Relaxed structures: Au2Ag7

In Au2Ag7, one Ag atom in 21 (next to 10 Ag and 2 Au) was replaced by In or Pt. All runs used one cell of 27 atoms, in which the atoms and the lattice relaxed.

In substituting for Ag (next to 10 Ag and 2 Au) in Au2Ag7 (P-31m), 1 in 21, relaxed in r2SCAN:
27
Lattice="2.5324 -4.3723 -7.1342 -5.0369 0 -7.1243 2.5324 4.3723 -7.1342" pbc="T T T"
Au 0.016 -2.904 -14.264
Au 2.535 -1.457 -14.269
Ag 0.017 0 -14.265
Ag 5.04 0 -14.294
Au 2.535 1.457 -14.269
Au 0.016 2.904 -14.264
Ag 1.722 -2.899 -11.873
Ag -0.826 -1.435 -11.868
Ag -3.345 0 -11.866
Ag 1.702 0 -11.878
Ag -0.826 1.435 -11.868
Ag 1.722 2.899 -11.873
Ag -1.675 -2.903 -9.504
Ag 0.857 -1.452 -9.513
Ag -1.673 0 -9.506
Ag 3.367 0 -9.52
Ag 0.857 1.452 -9.513
Ag -1.675 2.903 -9.504
Au 2.524 -1.449 -7.139
Ag 0.011 0 -7.131
Au 2.524 1.449 -7.139
Ag 1.682 -2.909 -4.75
In -3.339 0 -4.759
Ag 1.682 2.909 -4.75
Ag 0.848 -1.462 -2.387
Ag -1.672 0 -2.38
Ag 0.848 1.462 -2.387

In substituting for Ag (next to 10 Ag and 2 Au) in Au2Ag7 (P-31m), 1 in 21, relaxed in PBEsol:
27
Lattice="2.503 -4.3172 -7.0542 -4.9797 0 -7.0449 2.503 4.3172 -7.0542" pbc="T T T"
Au 0.016 -2.869 -14.108
Au 2.507 -1.438 -14.107
Ag 0.018 0 -14.103
Ag 4.986 0 -14.131
Au 2.507 1.438 -14.107
Au 0.016 2.869 -14.108
Ag 1.698 -2.865 -11.743
Ag -0.817 -1.419 -11.738
Ag -3.309 0 -11.736
Ag 1.681 0 -11.746
Ag -0.817 1.419 -11.738
Ag 1.698 2.865 -11.743
Ag -1.656 -2.867 -9.396
Ag 0.846 -1.434 -9.406
Ag -1.654 0 -9.401
Ag 3.33 0 -9.411
Ag 0.846 1.434 -9.406
Ag -1.656 2.867 -9.396
Au 2.497 -1.432 -7.059
Ag 0.011 0 -7.052
Au 2.497 1.432 -7.059
Ag 1.661 -2.872 -4.698
In -3.307 0 -4.698
Ag 1.661 2.872 -4.698
Ag 0.837 -1.441 -2.361
Ag -1.652 0 -2.35
Ag 0.837 1.441 -2.361

In substituting for Ag (next to 10 Ag and 2 Au) in Au2Ag7 (P-31m), 1 in 21, relaxed in HSE06:
27
Lattice="2.5461 -4.3978 -7.1801 -5.0652 0 -7.1705 2.5461 4.3978 -7.1801" pbc="T T T"
Ag -1.666 -2.925 -16.748
Ag -1.666 2.925 -16.748
Au 0.014 -2.923 -14.354
Au 2.548 -1.465 -14.362
Ag 0.017 0 -14.356
Ag 5.068 0 -14.385
Au 2.548 1.465 -14.362
Au 0.014 2.923 -14.354
Ag 1.728 -2.915 -11.955
Ag 1.714 0 -11.96
Ag 1.728 2.915 -11.955
Ag -0.831 -1.448 -11.95
Ag -3.361 0 -11.949
Ag -0.831 1.448 -11.95
Ag -1.683 -2.92 -9.562
Ag 0.862 -1.463 -9.569
Ag -1.685 0 -9.562
Ag 3.382 0 -9.575
Ag 0.862 1.463 -9.569
Ag -1.683 2.92 -9.562
Au 2.538 -1.458 -7.184
Ag 0.011 0 -7.177
Au 2.538 1.458 -7.184
Ag 1.693 -2.925 -4.787
In -3.355 0 -4.795
Ag 1.693 2.925 -4.787
Ag -1.686 0 -2.393

Pt substituting for Ag (next to 10 Ag and 2 Au) in Au2Ag7 (P-31m), 1 in 21, relaxed in r2SCAN:
27
Lattice="2.4979 -4.3492 -7.0877 -5.0267 0 -7.0987 2.4979 4.3492 -7.0877" pbc="T T T"
Ag -0.029 0 -21.268
Ag -0.846 -1.442 -18.903
Ag -0.846 1.442 -18.903
Au -0.028 -2.902 -14.17
Ag -0.023 0 -14.182
Au -0.028 2.902 -14.17
Ag 1.648 -2.905 -11.803
Ag -0.853 -1.461 -11.807
Ag -3.36 0 -11.815
Ag 1.657 0 -11.807
Ag -0.853 1.461 -11.807
Ag 1.648 2.905 -11.803
Ag -1.681 -2.908 -9.477
Ag 0.822 -1.446 -9.464
Ag -1.687 0 -9.463
Ag 3.328 0 -9.463
Ag 0.822 1.446 -9.464
Ag -1.681 2.908 -9.477
Au -0.01 -2.898 -7.091
Au 2.491 -1.443 -7.095
Ag -0.015 0 -7.091
Au 2.491 1.443 -7.095
Au -0.01 2.898 -7.091
Pt -3.344 0 -4.723
Ag 0.834 -1.451 -2.372
Ag -1.683 0 -2.389
Ag 0.834 1.451 -2.372

Pt substituting for Ag (next to 10 Ag and 2 Au) in Au2Ag7 (P-31m), 1 in 21, relaxed in PBEsol:
27
Lattice="2.4725 -4.2957 -7.0142 -4.9645 0 -7.0211 2.4725 4.2957 -7.0142" pbc="T T T"
Ag -0.019 0 -21.045
Ag -0.829 -1.425 -18.704
Ag -0.829 1.425 -18.704
Au -0.019 -2.866 -14.022
Ag -0.015 0 -14.032
Au -0.019 2.866 -14.022
Ag 1.637 -2.868 -11.681
Ag -0.837 -1.441 -11.683
Ag -3.315 0 -11.689
Ag 1.643 0 -11.684
Ag -0.837 1.441 -11.683
Ag 1.637 2.868 -11.681
Ag -1.658 -2.871 -9.374
Ag 0.817 -1.429 -9.363
Ag -1.661 0 -9.361
Ag 3.295 0 -9.363
Ag 0.817 1.429 -9.363
Ag -1.658 2.871 -9.374
Au -0.006 -2.862 -7.017
Au 2.468 -1.427 -7.019
Ag -0.01 0 -7.016
Au 2.468 1.427 -7.019
Au -0.006 2.862 -7.017
Pt -3.304 0 -4.675
Ag -1.661 0 -2.361
Ag 0.825 -1.433 -2.346
Ag 0.825 1.433 -2.346

Pt substituting for Ag (next to 10 Ag and 2 Au) in Au2Ag7 (P-31m), 1 in 21, relaxed in HSE06:
27
Lattice="2.5115 -4.3723 -7.1273 -5.0536 0 -7.1381 2.5115 4.3723 -7.1273" pbc="T T T"
Ag -0.027 0 -21.384
Ag -0.023 0 -14.261
Au -0.03 -2.92 -14.244
Au -0.03 2.92 -14.244
Ag -3.358 -2.924 -11.886
Ag 1.653 -2.921 -11.874
Ag -0.859 -1.476 -11.877
Ag -3.375 0 -11.885
Ag 1.669 0 -11.878
Ag -0.859 1.476 -11.877
Ag -3.358 2.924 -11.886
Ag 1.653 2.921 -11.874
Ag -1.687 -2.924 -9.53
Ag -4.214 -1.461 -9.517
Ag 0.828 -1.456 -9.512
Ag -1.698 0 -9.509
Ag 3.344 0 -9.511
Ag -4.214 1.461 -9.517
Ag 0.828 1.456 -9.512
Ag -1.687 2.924 -9.53
Au -0.01 -2.913 -7.131
Au 2.504 -1.451 -7.134
Ag -0.015 0 -7.13
Au 2.504 1.451 -7.134
Au -0.01 2.913 -7.131
Pt -3.36 0 -4.755
Ag -1.697 0 -2.403
